Ba4Cu2Sb3P (Cm)

Ba4Cu2Sb3P was built from Ba2ZnAs2 (Ibam) by replacing 25% of the As by P in an ordered pattern, then replacing As by Sb, then replacing Zn by Cu.

Structure relaxed by r2SCAN in our DFT code. Relaxed separately: the hybrid HSE06 (our DFT code), PBEsol (our DFT code) and the machine-learned potential PET-MAD-S 1.6.

Computing times, on virtual CPUs of a shared AMD EPYC server
Method | k-points | One run
r2SCAN (our DFT code) | 6×6×6 | 2.5 min on 2 CPUs
PBEsol (our DFT code) | 6×6×6 | 2.7 min on 1 CPU
r2SCAN+rVV10 (our DFT code) | 6×6×6 | 92 s on 2 CPUs
mTASK (VASP) | 6×6×6 | not given
HSE06 (our DFT code) | 6×6×6 | 1.8 min on 12 CPUs
PET-MAD-S 1.6 | n/a | under 1 s on 1 CPU
One run is the wall time to compute the 10-atom cell from scratch, at fixed geometry with those k-points, plus any analysis of its bands, orbitals and charges, which differs between methods.

The formation energy's elemental references include orthorhombic P. HSE06 tends to make a metal's bands too wide and its moments too large, so a GGA is often nearer to measurement. The density of states is a broadened average over interpolated bands, and can be 20% or more from the value at the Fermi level itself.

The crystal is monoclinic, Cm (No. 8), with a = 15.551 Å, b = 6.664 Å, c = 7.109 Å, β = 115.8°. Its sites are Cu 4b (0.0095, 0.278, 0.998); P 2a (0.6010, 0, 0.905); Sb 2a (0.3913, 0, 0.093), 2a (0.8954, 0, 0.707), 2a (0.1029, 0, 0.297); Ba 2a (0.8529, 0, 0.149), 2a (0.1360, 0, 0.839), 2a (0.6352, 0, 0.446), 2a (0.3664, 0, 0.569).

At 0 K, r2SCAN finds no imaginary vibration at the zone centre.

Property | r2SCAN | HSE06 | PBEsol | PET-MAD-S 1.6
Formation energy (eV/atom) | −0.913 | −0.862 | −0.772 | −0.938
Volume per atom (Å³) | 33.17 | 33.10 | 31.61 | 32.93
Bulk modulus (GPa) | n/a | n/a | n/a | 35
Density of states at E_F (states/eV per atom) | 0.53 | 0.43 | 0.51 | n/a
Highest phonon at Γ (cm⁻¹) | 266 | n/a | 281 | 254

It has no band gap in r2SCAN. It has none in HSE06 either.